Relaxed structures from a DFT study of Li on Ga's site in Ga2O3 (C2/m)

They can include metastable forms and reference structures, such as a clean host or a free molecule. Learned potentials proposed many of the starting structures, and made any amorphous part.

A periodic cell (Ga31LiO48, charge +2), relaxed in r2SCAN:
80
Lattice="7.5168 1.5199 -5.6385 -6.1282 7.5993 -0.0024 4.7396 7.5993 5.6432" pbc="T T T"
O 3.452 6.068 -5.274
Ga 5.41 5.916 -4.847
Ga 5.277 3.007 -4.613
O 7.189 3.064 -4.284
O 1.073 7.546 -4.292
Ga 1.989 9.106 -4.217
Ga 8.246 4.552 -3.971
Ga 2.093 6.032 -3.999
O 4.919 1.499 -3.462
O 4.942 4.592 -3.518
O 4.615 10.183 -3.136
O 4.125 8.936 -2.726
O 2.651 9.101 -2.367
O 2.531 3.012 -2.234
O 2.57 6.106 -2.227
O 8.805 7.568 -2.232
O 2.625 12.115 -2.21
Ga 5.46 4.63 -1.77
Ga -0.726 6.085 -1.653
Ga -0.725 9.149 -1.687
O 6.503 6.109 -1.459
Ga 5.493 10.554 -1.481
O 0.321 10.668 -1.464
O 0.298 4.562 -1.386
O 0.294 7.625 -1.435
O 6.534 9.061 -1.385
O 6.425 12.108 -1.447
Ga 2.193 4.559 -1.113
Ga 8.419 6.058 -1.103
Ga 8.439 9.129 -1.144
Ga 2.245 1.501 -0.982
Ga 2.153 7.511 -0.982
Ga 2.175 10.706 -0.966
Ga 5.841 7.568 -0.604
O 4.118 4.654 -0.454
O -2.014 9.262 -0.365
O 4.121 13.645 -0.362
O -2.021 5.945 -0.325
O 4.044 7.601 -0.263
O 10.244 9.087 -0.345
O 4.073 10.585 -0.309
O -4.142 7.579 0.27
O 8.122 7.563 0.32
O 1.988 9.116 0.261
O 8.169 10.63 0.305
O 2.066 3.045 0.368
O 1.997 6.045 0.354
O 2.035 12.159 0.36
Li -2.123 7.65 0.791
Ga -2.118 10.786 0.781
Ga 3.921 15.166 1.031
Ga 3.829 6.104 1.105
Ga 3.841 9.106 1.098
Ga 3.931 12.154 1.068
O 5.862 6.191 1.246
O 5.876 8.991 1.265
O 5.843 12.107 1.342
O -0.317 4.536 1.415
O -0.333 7.581 1.396
O -0.314 10.647 1.355
Ga 0.636 9.076 1.607
Ga 6.845 10.579 1.626
Ga 0.672 12.191 1.642
Ga 0.632 6.096 1.68
Ga 7.002 7.585 1.83
O 3.622 4.516 2.147
O 3.498 7.605 2.249
O 3.572 10.625 2.2
O 3.546 13.668 2.203
O 1.21 9.127 3.36
O 1.131 12.173 3.41
O 1.355 15.178 3.529
Ga 4.111 10.607 3.942
Ga -2.078 12.125 3.941
Ga 4.066 7.574 3.988
O 5.088 9.083 4.218
O -1.069 13.645 4.197
Ga 0.82 10.614 4.507
Ga 0.841 13.665 4.667
O 2.721 10.55 5.187

A periodic cell (Ga31LiO48, charge +4, atomic moments summing to 3.5 μB), relaxed in r2SCAN:
80
Lattice="7.5168 1.5199 -5.6385 -6.1282 7.5993 -0.0024 4.7396 7.5993 5.6432" pbc="T T T"
O 3.58 6.132 -5.431
Ga 5.232 3.023 -4.626
Ga 5.361 5.904 -4.496
O 7.103 3.15 -4.3
O 1.089 7.534 -4.332
Ga 2.23 6.107 -4.165
O 5.083 7.493 -3.515
Ga 1.32 9.158 -3.523
O 4.809 4.493 -3.401
O -0.847 9.041 -3.385
O 2.632 3.076 -2.269
O 2.2 6.134 -2.271
O 2.638 12.078 -2.251
Ga 0.157 6.082 -2.175
O 8.724 7.563 -2.228
O 2.515 9.085 -2.165
Ga 5.467 4.495 -1.678
Ga 5.472 7.557 -1.701
Ga -0.807 9.076 -1.514
O 6.475 9.104 -1.541
Ga 5.508 10.66 -1.527
O 6.462 6.024 -1.415
O 0.315 10.564 -1.386
O 6.497 12.192 -1.369
O 0.336 4.529 -1.275
Ga 2.213 1.624 -1.163
Ga 8.352 6.034 -1.097
O 0.261 7.595 -1.098
Ga 8.359 9.07 -1.069
Ga 2.262 4.529 -1.024
Ga 2.243 10.623 -1.009
Ga 2.286 7.635 -0.917
O 4.121 4.571 -0.397
O 4.157 7.569 -0.394
O 4.083 13.624 -0.409
O -2.161 9.122 -0.318
O 10.224 9.097 -0.349
O 4.136 10.618 -0.32
O 2.04 3.04 0.328
O 2.109 6.069 0.326
O 8.176 7.584 0.347
O 8.161 10.602 0.323
O 2.055 12.128 0.3
O 2.124 9.133 0.386
O -3.733 6.965 0.552
O -4.484 7.977 0.661
Ga 3.914 15.129 0.925
Ga 3.988 6.083 1.037
Ga -2.204 10.657 0.976
Ga 3.938 12.139 1.013
Ga 3.992 9.129 1.096
O -0.159 7.575 1.265
Li -2.026 7.701 1.251
O 5.897 9.111 1.338
O -0.304 10.558 1.346
O 5.877 12.217 1.348
O -0.281 4.543 1.364
O 5.878 6.056 1.415
Ga 0.731 3.022 1.631
Ga 0.8 6.003 1.633
Ga 6.826 10.672 1.629
Ga 0.698 12.096 1.553
Ga 6.863 7.585 1.664
Ga 0.814 9.129 1.672
O 3.573 4.555 2.141
O 3.609 7.595 2.184
O 3.631 10.658 2.212
O 3.633 13.674 2.178
O -2.582 9.255 2.332
O 1.272 12.071 3.313
O 1.251 9.069 3.428
O 1.179 15.156 3.505
Ga -2.135 12.111 3.903
Ga 4.023 7.617 3.966
Ga 4.049 10.663 3.989
O 5.061 9.121 4.242
Ga 0.668 13.517 4.267
O -1.16 13.649 4.265
Ga 0.884 10.589 4.527
O 2.712 10.647 5.292

A periodic cell (Ga31LiO48, charge -1, atomic moments summing to 0.9 μB), relaxed in r2SCAN:
80
Lattice="7.5168 1.5199 -5.6385 -6.1282 7.5993 -0.0024 4.7396 7.5993 5.6432" pbc="T T T"
O 3.407 6.042 -5.288
Ga 5.334 3.039 -4.592
Ga 5.306 6.107 -4.608
O 7.241 3.037 -4.25
O 1.111 7.609 -4.244
Ga 8.225 4.564 -3.97
Ga 2.093 6.08 -3.976
Ga 2.16 9.124 -4.003
O 4.974 1.519 -3.435
O 4.962 4.552 -3.442
O 4.866 7.521 -3.401
O 2.546 3.039 -2.211
O 2.548 6.082 -2.196
O 8.695 7.603 -2.205
O 2.561 9.118 -2.2
O 2.566 12.167 -2.194
Ga 5.431 4.566 -1.668
Ga 5.414 7.591 -1.677
Ga 5.411 10.628 -1.685
Ga -0.724 6.074 -1.644
Ga -0.717 9.139 -1.649
O 0.305 4.563 -1.382
O 6.434 6.082 -1.357
O 6.422 9.111 -1.389
O 0.313 10.651 -1.376
O 6.427 12.137 -1.365
O 0.281 7.605 -1.328
Ga 2.237 1.492 -1.018
Ga 2.205 4.549 -1.043
Ga 8.34 6.087 -1.037
Ga 2.205 7.601 -1.038
Ga 8.335 9.118 -1.041
Ga 2.21 10.643 -1.043
O 4.091 4.588 -0.365
O -2.049 5.959 -0.395
O 10.237 9.113 -0.354
O -2.047 9.233 -0.401
O 4.105 13.679 -0.359
O 4.088 7.604 -0.345
O 4.09 10.635 -0.345
O 2.017 3.07 0.349
O -4.155 7.595 0.264
O 2.03 6.09 0.36
O 8.181 7.598 0.356
O 2.034 9.121 0.363
O 8.172 10.62 0.358
O 2.044 12.163 0.366
Ga 3.926 6.075 1.047
Li -2.26 7.601 1.037
Ga -2.213 10.601 1.028
Ga 3.95 15.204 1.05
Ga 3.926 9.117 1.056
Ga 3.932 12.162 1.052
O -0.301 4.56 1.392
O 5.839 6.08 1.364
O -0.321 7.598 1.363
O 5.839 9.115 1.359
O -0.299 10.637 1.373
O 5.836 12.157 1.374
Ga 0.681 6.09 1.66
Ga 6.838 7.597 1.659
Ga 0.677 9.107 1.659
Ga 6.832 10.636 1.662
Ga 0.696 12.154 1.667
O 3.576 4.556 2.192
O 3.577 7.597 2.213
O -2.648 9.181 2.229
O 3.573 10.642 2.209
O 3.593 13.687 2.205
O 1.171 9.112 3.432
O 1.159 12.148 3.435
O 1.212 15.192 3.411
Ga 4.072 7.591 3.989
Ga 4.05 10.639 3.985
Ga -2.075 12.141 3.963
O 5.052 9.122 4.243
O -1.079 13.658 4.246
Ga 0.818 10.635 4.6
Ga 0.847 13.696 4.627
O 2.71 10.606 5.283

A periodic cell (Ga31LiO48, charge +1, atomic moments summing to 0.9 μB), relaxed in r2SCAN:
80
Lattice="7.5168 1.5199 -5.6385 -6.1282 7.5993 -0.0024 4.7396 7.5993 5.6432" pbc="T T T"
O 3.45 6.07 -5.273
Ga 5.401 5.931 -4.859
Ga 5.317 3.009 -4.604
O 7.212 3.064 -4.273
O 1.083 7.571 -4.294
Ga 8.228 4.571 -3.976
Ga 2.078 6.052 -4.005
Ga 2.067 9.113 -4.048
O 4.958 4.61 -3.522
O 4.955 1.517 -3.44
O 4.897 9.908 -3.122
O 4.667 8.563 -3.019
O 2.562 3.051 -2.189
O 2.582 6.124 -2.236
O 8.762 7.564 -2.205
O 2.432 9.109 -2.222
O 2.595 12.137 -2.21
Ga 5.432 4.612 -1.764
Ga -0.736 6.066 -1.657
Ga -0.712 9.147 -1.67
O 6.426 6.146 -1.513
O 6.423 12.146 -1.455
O 0.302 4.56 -1.379
O 0.235 7.598 -1.357
Ga 5.495 7.676 -1.384
Ga 5.533 10.598 -1.392
O 0.265 10.694 -1.386
O 6.554 9.116 -1.177
Ga 2.193 4.595 -1.091
Ga 8.452 9.099 -1.061
Ga 2.229 1.485 -1.011
Ga 8.365 6.07 -1.046
Ga 2.135 7.601 -1.04
Ga 2.166 10.638 -1.04
O 4.108 4.66 -0.444
O -2.032 9.251 -0.365
O 4.112 13.635 -0.362
O -2.045 5.947 -0.349
O 4.046 7.628 -0.299
O 10.263 9.102 -0.339
O 4.064 10.602 -0.323
O 2.03 6.073 0.334
O -4.169 7.593 0.272
O 2 9.129 0.347
O 2.007 12.158 0.338
O 2.071 3.041 0.388
O 8.193 7.561 0.361
O 8.189 10.651 0.358
Li -2.065 7.609 0.687
Ga -2.122 10.787 0.778
Ga 3.913 12.158 1.049
Ga 3.901 6.111 1.067
Ga 3.872 9.117 1.108
Ga 3.927 15.173 1.065
O 5.833 6.092 1.313
O 5.84 12.118 1.337
O -0.317 4.571 1.391
O 5.817 9.101 1.413
O -0.337 10.614 1.402
O -0.316 7.567 1.45
Ga 0.699 6.1 1.667
Ga 6.861 7.592 1.689
Ga 0.658 9.066 1.658
Ga 6.86 10.61 1.68
Ga 0.68 12.155 1.667
O 3.584 4.517 2.136
O 3.531 7.594 2.238
O 3.534 10.651 2.2
O 3.569 13.655 2.206
O 1.188 9.107 3.424
O 1.152 12.152 3.434
O 1.252 15.181 3.436
Ga 4.102 10.619 3.93
Ga -2.12 12.146 3.925
Ga 4.084 7.582 3.994
O 5.069 9.107 4.239
O -1.089 13.636 4.207
Ga 0.825 10.617 4.548
Ga 0.815 13.694 4.632
O 2.733 10.56 5.2

A periodic cell (Ga31LiO48, charge +3, atomic moments summing to 0.9 μB), relaxed in r2SCAN:
80
Lattice="7.5168 1.5199 -5.6385 -6.1282 7.5993 -0.0024 4.7396 7.5993 5.6432" pbc="T T T"
O 3.446 6.064 -5.278
Ga 5.399 5.907 -4.843
Ga 5.28 3.002 -4.614
O 7.186 3.062 -4.289
O 1.063 7.547 -4.235
Ga 1.984 9.106 -4.218
Ga 8.247 4.539 -3.978
Ga 2.092 6.031 -4.003
O 4.928 1.486 -3.454
O 4.936 4.585 -3.52
O 4.621 10.158 -3.143
O 4.119 8.917 -2.723
O 2.648 9.098 -2.364
O 2.548 3.005 -2.239
O 2.546 6.11 -2.224
O 8.81 7.577 -2.235
O 2.642 12.116 -2.221
Ga 5.467 4.625 -1.774
Ga -0.745 9.159 -1.68
Ga -0.749 6.059 -1.647
O 6.518 6.101 -1.474
O 6.545 9.043 -1.472
Ga 5.493 10.55 -1.485
O 0.327 10.659 -1.464
O 6.427 12.1 -1.461
O 0.297 4.554 -1.384
O 0.248 7.615 -1.254
Ga 2.195 4.548 -1.124
Ga 8.425 6.046 -1.103
Ga 8.447 9.123 -1.117
Ga 2.24 1.502 -0.983
Ga 2.192 7.515 -0.985
Ga 2.187 10.712 -0.981
Ga 5.86 7.562 -0.62
O 4.12 4.659 -0.461
O 4.124 13.649 -0.361
O -2.022 5.951 -0.299
O 4.062 7.603 -0.271
O 10.252 9.083 -0.344
O -2.014 9.256 -0.341
O 4.079 10.58 -0.314
O -4.155 7.578 0.264
O 8.123 7.571 0.305
O 2.006 9.111 0.254
O 8.17 10.62 0.293
O 2.066 3.052 0.361
O 2.014 6.056 0.353
O 2.043 12.158 0.356
Li -2.195 7.65 0.791
Ga -2.122 10.798 0.781
Ga 3.926 15.16 1.024
Ga 3.861 6.109 1.1
Ga 3.876 9.107 1.094
Ga 3.936 12.15 1.07
O 5.88 6.208 1.233
O 5.899 8.999 1.222
O 5.845 12.106 1.34
O -0.316 4.533 1.41
O -0.298 7.588 1.364
O -0.305 10.664 1.35
Ga 0.713 9.159 1.599
Ga 6.854 10.587 1.624
Ga 0.685 12.215 1.642
Ga 0.707 6.026 1.678
Ga 7.017 7.603 1.829
O 3.625 4.527 2.142
O 3.51 7.608 2.241
O 3.566 10.618 2.196
O 3.55 13.671 2.21
O 1.198 9.11 3.352
O 1.14 12.175 3.411
O 1.36 15.178 3.529
Ga 4.107 10.6 3.94
Ga -2.076 12.12 3.938
Ga 4.072 7.571 3.983
O 5.092 9.082 4.203
O -1.074 13.638 4.212
Ga 0.814 10.619 4.511
Ga 0.834 13.665 4.667
O 2.712 10.546 5.182

A periodic cell (Ga31LiO48, charge +3, atomic moments summing to 2.6 μB), relaxed in r2SCAN:
80
Lattice="7.5168 1.5199 -5.6385 -6.1282 7.5993 -0.0024 4.7396 7.5993 5.6432" pbc="T T T"
O 3.444 6.055 -5.265
Ga 5.387 5.886 -4.831
Ga 5.268 2.974 -4.604
O 7.169 3.031 -4.294
O 1.047 7.529 -4.246
Ga 8.202 4.525 -3.993
Ga 2.072 6.018 -4.004
Ga 1.975 9.082 -4.002
O 4.922 4.565 -3.517
O 4.909 1.454 -3.447
O 4.561 9.376 -3.395
O 2.551 3.022 -2.216
O 2.534 6.106 -2.229
O 8.779 7.551 -2.24
O 2.45 9.078 -2.217
O 2.635 12.075 -2.248
Ga 5.429 4.626 -1.763
Ga -0.755 6.026 -1.672
Ga -0.751 9.164 -1.678
O 6.507 6.085 -1.482
O 6.509 9.027 -1.483
O 0.298 4.543 -1.381
O 0.267 10.676 -1.427
O 6.45 12.134 -1.405
Ga 5.578 10.57 -1.294
O 0.185 7.59 -1.182
Ga 2.196 4.577 -1.1
Ga 8.41 5.996 -1.121
Ga 8.43 9.09 -1.118
Ga 2.227 1.537 -0.969
Ga 2.222 7.577 -1.039
Ga 2.163 10.617 -1.049
Ga 5.883 7.536 -0.589
O 4.107 4.657 -0.432
O -2.041 9.259 -0.353
O 4.104 13.639 -0.369
O -2.047 5.896 -0.343
O 4.084 7.607 -0.261
O 10.23 9.064 -0.341
O 4.075 10.572 -0.301
O 2.026 6.069 0.336
O 8.087 7.563 0.306
O 2.019 9.106 0.322
O 8.153 10.602 0.302
O 2.036 12.124 0.324
O 2.05 3.052 0.375
O -4.179 7.581 0.363
Li -2.007 7.565 0.509
Ga -2.134 10.784 0.817
Ga 3.92 15.142 1.008
Ga 3.857 6.109 1.098
Ga 3.858 9.088 1.115
Ga 3.898 12.127 1.066
O 5.886 6.202 1.244
O -0.257 7.576 1.266
O 5.898 9.005 1.257
O 5.82 12.091 1.342
O -0.33 4.537 1.399
O -0.317 10.652 1.368
Ga 0.709 9.15 1.614
Ga 0.685 12.197 1.615
Ga 0.721 6.02 1.656
Ga 6.853 10.59 1.655
Ga 7.01 7.6 1.859
O 3.625 4.536 2.161
O 3.558 10.608 2.214
O 3.517 13.66 2.199
O 3.525 7.59 2.27
O -2.631 9.088 2.436
O 1.169 9.085 3.372
O 1.133 12.158 3.394
O 1.303 15.173 3.584
Ga -2.081 12.13 3.95
Ga 4.074 7.566 4.018
Ga 4.108 10.592 3.951
O 5.094 9.077 4.233
O -1.069 13.639 4.251
Ga 0.837 10.606 4.507
Ga 0.819 13.617 4.668
O 2.709 10.529 5.188

A periodic cell (Ga63LiO96, charge -2), relaxed in r2SCAN:
160
Lattice="0 -12.1589 0 10.8679 0 5.6456 -2.7772 -6.0795 11.2817" pbc="T T T"
O -0.295 -7.608 1.388
O -0.294 -4.554 1.388
Li 0.697 -12.16 1.66
Ga 0.658 -9.2 1.656
Ga 0.692 -6.082 1.67
Ga 0.658 -2.963 1.658
O 3.593 -10.622 2.212
O 3.579 -7.594 2.208
O 3.58 -4.566 2.208
O 3.594 -1.537 2.211
O 1.184 -9.114 3.433
O 1.177 -6.081 3.444
O 1.185 -3.047 3.434
O 1.224 -12.161 3.482
Ga 4.026 -10.642 3.986
Ga 4.041 -7.6 3.981
Ga 4.04 -4.557 3.981
Ga 4.026 -1.514 3.986
O 5.033 -12.158 4.282
O 5.034 -9.12 4.277
O 5.034 -6.078 4.274
O 5.034 -3.037 4.276
Ga 0.835 -13.638 4.534
Ga 0.836 -10.682 4.532
Ga 6.947 -12.159 4.604
Ga 6.943 -9.124 4.606
Ga 0.816 -7.614 4.59
Ga 6.942 -6.08 4.611
Ga 0.816 -4.548 4.591
Ga 6.943 -3.036 4.605
O 2.727 -13.696 5.321
O 8.803 -12.16 5.276
O 2.726 -10.625 5.321
O 8.812 -9.095 5.277
O 2.711 -7.597 5.29
O 8.829 -6.081 5.295
O 2.711 -4.565 5.29
O 8.812 -3.067 5.277
O 0.655 -12.162 6.05
O 6.782 -10.632 5.998
O 0.653 -9.116 6
O 6.771 -7.591 6.001
O 0.651 -6.08 5.988
O 6.771 -4.57 6.001
O 0.653 -3.046 6.001
O 6.782 -1.529 5.998
Ga 2.528 -12.161 6.696
Ga 8.702 -10.649 6.715
Ga 2.536 -9.129 6.685
Ga 8.672 -7.609 6.697
Ga 2.536 -6.081 6.684
Ga 8.672 -4.554 6.697
Ga 2.536 -3.033 6.685
Ga 8.702 -1.514 6.714
O -1.684 -13.684 7.044
O 4.451 -12.162 7.04
O -1.684 -10.638 7.044
O 10.518 -10.641 7.003
O 4.453 -9.122 7.034
O -1.684 -7.606 7.002
O 4.45 -6.082 7.026
O -1.685 -4.558 7.002
O 4.453 -3.043 7.034
O 10.518 -1.523 7.003
Ga -0.672 -15.205 7.316
Ga 5.459 -13.682 7.311
Ga -0.681 -12.161 7.327
Ga 5.459 -10.643 7.312
Ga -0.672 -9.118 7.316
Ga 5.449 -7.602 7.318
Ga -0.688 -6.082 7.293
Ga 5.449 -4.563 7.317
O 2.193 -7.603 7.842
O 2.194 -4.558 7.843
O 2.185 -13.683 7.866
O 8.213 -12.161 7.861
O 2.184 -10.638 7.865
O 8.246 -9.103 7.861
O 8.294 -6.081 7.851
O 8.245 -3.06 7.86
O -0.175 -6.081 9.039
O -0.214 -15.212 9.093
O 5.91 -13.685 9.092
O -0.223 -12.16 9.105
O 5.911 -10.635 9.092
O -0.213 -9.108 9.094
O 5.914 -7.594 9.095
O 5.913 -4.567 9.095
Ga 2.659 -13.677 9.634
Ga 8.808 -12.16 9.594
Ga 2.658 -10.637 9.633
Ga 8.772 -9.119 9.619
Ga 2.648 -7.601 9.619
Ga 8.769 -6.08 9.624
Ga 2.649 -4.555 9.62
Ga 8.771 -3.041 9.617
O 3.659 -15.198 9.913
O 9.764 -13.69 9.942
O 3.658 -12.157 9.924
O 9.763 -10.63 9.942
O 3.658 -9.117 9.913
O 9.769 -7.598 9.911
O 3.649 -6.079 9.903
O 9.769 -4.562 9.911
Ga 5.573 -12.16 10.242
Ga -0.575 -16.76 10.276
Ga 5.56 -15.203 10.251
Ga -0.58 -13.694 10.254
Ga -0.579 -10.626 10.254
Ga 5.56 -9.117 10.251
Ga -0.576 -7.56 10.278
Ga 5.551 -6.08 10.258
O 1.343 -16.681 10.93
O 7.441 -15.206 10.939
O 1.321 -13.669 10.934
O 7.46 -12.16 10.928
O 1.321 -10.649 10.934
O 7.44 -9.114 10.94
O 1.343 -7.637 10.931
O 7.439 -6.081 10.942
O -0.743 -15.187 11.647
O 5.394 -13.676 11.646
O -0.744 -12.16 11.648
O 5.394 -10.643 11.646
O -0.743 -9.132 11.648
O -0.695 -6.08 11.561
O 5.38 -7.596 11.654
O 5.38 -4.564 11.654
Ga 1.138 -15.197 12.327
Ga 7.287 -13.679 12.329
Ga 1.146 -12.16 12.328
Ga 7.287 -10.642 12.328
Ga 1.14 -9.121 12.327
Ga 1.068 -6.079 12.331
Ga 7.271 -7.598 12.356
Ga 7.271 -4.563 12.356
O 3.021 -6.081 12.648
O 3.057 -15.187 12.657
O 3.062 -12.161 12.661
O 3.058 -9.134 12.657
Ga 4.021 -16.726 12.945
Ga 4.02 -7.594 12.945
Ga 4.061 -13.679 12.954
Ga 4.061 -10.643 12.953
O 6.905 -15.191 13.495
O 6.912 -12.16 13.492
O 6.905 -9.129 13.495
O 6.923 -6.08 13.515
O 4.508 -16.718 14.714
O 4.519 -13.675 14.727
O 4.519 -10.644 14.727
O 4.508 -7.601 14.714
Ga 7.382 -15.198 15.273
Ga 7.384 -12.158 15.268
Ga 7.382 -9.118 15.273
Ga 7.402 -6.079 15.311
O 8.393 -16.709 15.508
O 8.393 -7.608 15.508
O 8.38 -13.677 15.555
O 8.38 -10.64 15.555

A periodic cell (Ga63LiO96, atomic moments summing to 1.7 μB), relaxed in r2SCAN:
160
Lattice="0 -12.1589 0 10.8679 0 5.6456 -2.7772 -6.0795 11.2817" pbc="T T T"
O -0.301 -10.656 1.318
O -0.301 -1.507 1.313
O -0.288 -7.613 1.381
O -0.287 -4.55 1.381
Li 0.806 -12.16 1.587
Ga 0.726 -9.141 1.662
Ga 0.7 -6.082 1.659
Ga 0.727 -3.022 1.662
O 3.58 -10.627 2.206
O 3.571 -7.597 2.204
O 3.571 -4.566 2.204
O 3.58 -1.536 2.206
O 1.15 -12.159 3.441
O 1.172 -9.125 3.435
O 1.172 -6.081 3.433
O 1.171 -3.035 3.435
Ga 4.039 -10.637 3.975
Ga 4.039 -7.597 3.976
Ga 4.04 -4.563 3.976
Ga 4.04 -1.522 3.975
O 5.031 -12.159 4.279
O 5.035 -9.116 4.274
O 5.04 -6.08 4.272
O 5.036 -3.044 4.274
Ga 0.819 -13.661 4.584
Ga 6.932 -12.159 4.592
Ga 0.819 -10.657 4.583
Ga 6.938 -9.117 4.599
Ga 0.817 -7.601 4.59
Ga 6.947 -6.08 4.608
Ga 0.817 -4.558 4.589
Ga 6.939 -3.044 4.599
O 2.707 -13.677 5.287
O 8.804 -12.16 5.298
O 2.706 -10.644 5.287
O 8.822 -9.118 5.293
O 2.703 -7.602 5.282
O 8.84 -6.081 5.297
O 2.703 -4.56 5.282
O 8.821 -3.044 5.294
O 0.644 -12.16 6.019
O 6.762 -10.636 5.999
O 0.645 -9.124 5.99
O 6.779 -7.598 6.005
O 0.649 -6.079 5.982
O 6.78 -4.565 6.006
O 0.646 -3.036 5.99
O 6.761 -1.525 5.999
Ga 2.528 -12.16 6.691
Ga 8.633 -10.642 6.686
Ga 2.534 -9.121 6.682
Ga 8.671 -7.601 6.694
Ga 2.536 -6.081 6.683
Ga 8.672 -4.562 6.694
Ga 2.534 -3.042 6.683
Ga 8.633 -1.52 6.687
O -1.675 -13.684 7.004
O 4.438 -12.161 7.03
O -1.675 -10.637 7.006
O 4.443 -9.118 7.022
O -1.692 -7.605 7.032
O 4.447 -6.082 7.021
O -1.692 -4.556 7.031
O 4.443 -3.046 7.022
Ga -0.676 -15.203 7.313
Ga 5.433 -13.681 7.314
Ga -0.686 -12.16 7.317
Ga 5.434 -10.64 7.313
Ga -0.676 -9.118 7.313
Ga 5.446 -7.601 7.313
Ga -0.688 -6.081 7.28
Ga 5.446 -4.563 7.312
O 2.176 -13.685 7.85
O 8.286 -12.16 7.843
O 2.175 -10.635 7.85
O 2.179 -7.601 7.841
O 2.18 -4.561 7.841
O 8.3 -9.121 7.85
O 8.313 -6.081 7.854
O 8.301 -3.04 7.85
O -0.218 -6.081 9.036
O -0.237 -15.217 9.092
O 5.928 -13.68 9.082
O -0.218 -12.16 9.087
O 5.928 -10.64 9.082
O -0.237 -9.102 9.093
O 5.929 -7.601 9.086
O 5.928 -4.56 9.086
Ga 2.657 -13.678 9.623
Ga 8.783 -12.16 9.608
Ga 2.656 -10.64 9.623
Ga 8.768 -9.111 9.626
Ga 2.667 -7.605 9.612
Ga 8.776 -6.079 9.629
Ga 2.668 -4.555 9.612
Ga 8.768 -3.048 9.626
O 3.665 -15.193 9.903
O 9.778 -13.686 9.858
O 3.658 -12.159 9.91
O 9.776 -10.634 9.862
O 3.665 -9.126 9.903
O 9.772 -7.599 9.92
O 3.662 -6.081 9.897
O 9.772 -4.56 9.92
Ga 5.562 -15.198 10.244
Ga -0.571 -13.687 10.245
Ga 5.567 -12.16 10.241
Ga -0.57 -10.633 10.245
Ga 5.562 -9.121 10.244
Ga 5.56 -6.08 10.245
Ga -0.541 -16.758 10.271
Ga -0.54 -7.563 10.273
O 1.359 -16.683 10.925
O 7.446 -15.201 10.94
O 1.321 -13.674 10.926
O 7.46 -12.161 10.928
O 1.321 -10.646 10.926
O 7.445 -9.119 10.94
O 1.36 -7.638 10.925
O 7.446 -6.081 10.947
O -0.728 -15.195 11.643
O 5.401 -13.677 11.645
O -0.74 -12.16 11.639
O 5.401 -10.642 11.645
O -0.727 -9.126 11.643
O -0.663 -6.08 11.551
O 5.391 -7.597 11.651
O 5.392 -4.564 11.65
Ga 1.161 -15.197 12.326
Ga 7.285 -13.68 12.331
Ga 1.151 -12.161 12.325
Ga 7.285 -10.641 12.331
Ga 1.162 -9.125 12.327
Ga 7.273 -7.598 12.343
Ga 1.107 -6.081 12.322
Ga 7.273 -4.564 12.343
O 3.069 -15.189 12.661
O 3.065 -12.162 12.661
O 3.069 -9.134 12.662
O 3.041 -6.082 12.657
Ga 4.037 -16.724 12.946
Ga 4.037 -7.598 12.947
Ga 4.067 -13.677 12.954
Ga 4.067 -10.647 12.954
O 6.926 -15.202 13.5
O 6.927 -12.16 13.489
O 6.926 -9.118 13.501
O 6.946 -6.081 13.526
O 4.522 -16.718 14.72
O 4.538 -13.676 14.729
O 4.538 -10.644 14.729
O 4.522 -7.602 14.721
Ga 7.379 -15.185 15.273
Ga 7.391 -12.158 15.265
Ga 7.379 -9.132 15.274
Ga 7.384 -6.079 15.308
O 8.386 -13.677 15.554
O 8.387 -10.64 15.555
O 8.355 -16.709 15.678
O 8.355 -7.609 15.681
